Relaxed structures: Hf3Co2Cu3

In Hf3Co2Cu3, one Co atom in 6 was replaced by Rh or Ir. All runs used one cell of 24 atoms, in which the atoms and the lattice relaxed.

Hf3Co2Cu3 (P31m), relaxed in r2SCAN:
{"group": "P31m", "cell": {"a": 6.637, "c": 3.188}, "sites": [["Co", "2b", "1/3", "2/3", 0.5004], ["Cu", "3c", 0, 0.7767, 0.4998], ["Hf", "3c", 0, 0.4127, 0.9999]]}

Hf3Co2Cu3 (P31m), relaxed in PBEsol:
{"group": "P31m", "cell": {"a": 6.555, "c": 3.21}, "sites": [["Co", "2b", "1/3", "2/3", 0.5005], ["Cu", "3c", 0, 0.7751, 0.4998], ["Hf", "3c", 0, 0.4104, 0.9999]]}

Hf3Co2Cu3 (P31m), relaxed in r2SCAN+rVV10:
{"group": "P31m", "cell": {"a": 6.607, "c": 3.18}, "sites": [["Co", "2b", "1/3", "2/3", 0.4996], ["Cu", "3c", 0, 0.2234, 0.5002], ["Hf", "3c", 0, 0.5884, 0.0001]]}

Hf3Co2Cu3 (P31m), relaxed in HSE06:
{"group": "P31m", "cell": {"a": 6.824, "c": 3.075}, "sites": [["Co", "2b", "1/3", "2/3", 0.5002], ["Cu", "3c", 0, 0.2223, 0.4999], ["Hf", "3c", 0, 0.5824, 0]]}

Rh substituting for Co in Hf3Co2Cu3 (P31m), 1 in 6, relaxed in r2SCAN:
{"group": "R3", "cell": {"a": 11.553, "c": 9.617}, "sites": [["Co", "3a", 0, 0, 0.173], ["Co", "3a", 0, 0, 0.8272], ["Co", "9b", 0.0017, 0.3348, 0.1667], ["Cu", "9b", 0.0691, 0.5917, 0.1716], ["Cu", "9b", 0.0742, 0.8165, 0.1667], ["Cu", "9b", 0.0756, 0.8182, 0.829], ["Hf", "9b", 0.1923, 0.4651, 0.3367], ["Hf", "9b", 0.1928, 0.0566, 0.0003], ["Hf", "9b", 0.194, 0.464, 0.9959], ["Rh", "3a", 0, 0, 0.4994]]}

Rh substituting for Co in Hf3Co2Cu3 (P31m), 1 in 6, relaxed in PBEsol:
{"group": "R3", "cell": {"a": 11.41, "c": 9.681}, "sites": [["Co", "3a", 0, 0, 0.4925], ["Co", "3a", 0, 0, 0.841], ["Co", "9b", 0.0015, 0.3345, 0.8334], ["Cu", "9b", 0.0699, 0.5911, 0.8392], ["Cu", "9b", 0.0746, 0.8177, 0.8333], ["Cu", "9b", 0.076, 0.8188, 0.4947], ["Hf", "9b", 0.1928, 0.0576, 0.6667], ["Hf", "9b", 0.1928, 0.464, 0.0031], ["Hf", "9b", 0.195, 0.4627, 0.663], ["Rh", "3a", 0, 0, 0.1661]]}

Rh substituting for Co in Hf3Co2Cu3 (P31m), 1 in 6, relaxed in r2SCAN+rVV10:
{"group": "R3", "cell": {"a": 11.501, "c": 9.59}, "sites": [["Co", "3a", 0, 0, 0.1732], ["Co", "3a", 0, 0, 0.8265], ["Co", "9b", 0.0017, 0.3347, 0.1667], ["Cu", "9b", 0.0693, 0.5917, 0.1723], ["Cu", "9b", 0.0742, 0.8167, 0.1666], ["Cu", "9b", 0.0757, 0.8182, 0.8285], ["Hf", "9b", 0.1925, 0.4644, 0.3366], ["Hf", "9b", 0.1929, 0.0571, 0.0001], ["Hf", "9b", 0.1947, 0.4636, 0.9961], ["Rh", "3a", 0, 0, 0.4998]]}

Rh substituting for Co in Hf3Co2Cu3 (P31m), 1 in 6, relaxed in HSE06:
{"group": "R3", "cell": {"a": 11.878, "c": 9.281}, "sites": [["Co", "3a", 0, 0, 0.1693], ["Co", "3a", 0, 0, 0.8299], ["Co", "9b", 0.0003, 0.334, 0.8332], ["Cu", "9b", 0.0698, 0.5915, 0.1697], ["Cu", "9b", 0.0737, 0.8156, 0.1672], ["Cu", "9b", 0.0747, 0.8169, 0.8302], ["Hf", "9b", 0.1908, 0.4671, 0.336], ["Hf", "9b", 0.1917, 0.0536, 0], ["Hf", "9b", 0.192, 0.4668, 0.9972], ["Rh", "3a", 0, 0, 0.5003]]}

Ir substituting for Co in Hf3Co2Cu3 (P31m), 1 in 6, relaxed in r2SCAN:
{"group": "R3", "cell": {"a": 11.566, "c": 9.636}, "sites": [["Co", "3a", 0, 0, 0.1712], ["Co", "3a", 0, 0, 0.8284], ["Co", "9b", 0.0016, 0.3339, 0.1667], ["Cu", "9b", 0.0684, 0.5914, 0.172], ["Cu", "9b", 0.0741, 0.8168, 0.1665], ["Cu", "9b", 0.0757, 0.8183, 0.8289], ["Hf", "9b", 0.1921, 0.4646, 0.337], ["Hf", "9b", 0.193, 0.0566, 0], ["Hf", "9b", 0.1941, 0.464, 0.9958], ["Ir", "3a", 0, 0, 0.4998]]}

Ir substituting for Co in Hf3Co2Cu3 (P31m), 1 in 6, relaxed in PBEsol:
{"group": "R3", "cell": {"a": 11.417, "c": 9.706}, "sites": [["Co", "3a", 0, 0, 0.1729], ["Co", "3a", 0, 0, 0.8268], ["Co", "9b", 0.0015, 0.3337, 0.1667], ["Cu", "9b", 0.0693, 0.5907, 0.173], ["Cu", "9b", 0.0744, 0.8179, 0.1666], ["Cu", "9b", 0.076, 0.819, 0.8279], ["Hf", "9b", 0.1927, 0.4635, 0.3368], ["Hf", "9b", 0.1928, 0.0576, 0.9998], ["Hf", "9b", 0.1951, 0.4626, 0.9961], ["Ir", "3a", 0, 0, 0.4999]]}

Ir substituting for Co in Hf3Co2Cu3 (P31m), 1 in 6, relaxed in r2SCAN+rVV10:
{"group": "R3", "cell": {"a": 11.511, "c": 9.612}, "sites": [["Co", "3a", 0, 0, 0.1717], ["Co", "3a", 0, 0, 0.8278], ["Co", "9b", 0.0017, 0.3339, 0.1667], ["Cu", "9b", 0.0686, 0.5914, 0.1726], ["Cu", "9b", 0.0741, 0.8169, 0.1665], ["Cu", "9b", 0.0757, 0.8183, 0.8283], ["Hf", "9b", 0.1923, 0.464, 0.3369], ["Hf", "9b", 0.1931, 0.0571, 0.9999], ["Hf", "9b", 0.1946, 0.4633, 0.9959], ["Ir", "3a", 0, 0, 0.4998]]}

Ir substituting for Co in Hf3Co2Cu3 (P31m), 1 in 6, relaxed in HSE06:
{"group": "R3", "cell": {"a": 11.917, "c": 9.262}, "sites": [["Co", "3a", 0, 0, 0.4979], ["Co", "3a", 0, 0, 0.8344], ["Co", "9b", 0.0002, 0.3326, 0.8332], ["Cu", "9b", 0.0695, 0.5912, 0.8367], ["Cu", "9b", 0.0735, 0.816, 0.8335], ["Cu", "9b", 0.0744, 0.8166, 0.497], ["Hf", "9b", 0.1905, 0.4662, 0.0025], ["Hf", "9b", 0.192, 0.0537, 0.6666], ["Hf", "9b", 0.192, 0.4663, 0.664], ["Ir", "3a", 0, 0, 0.1672]]}
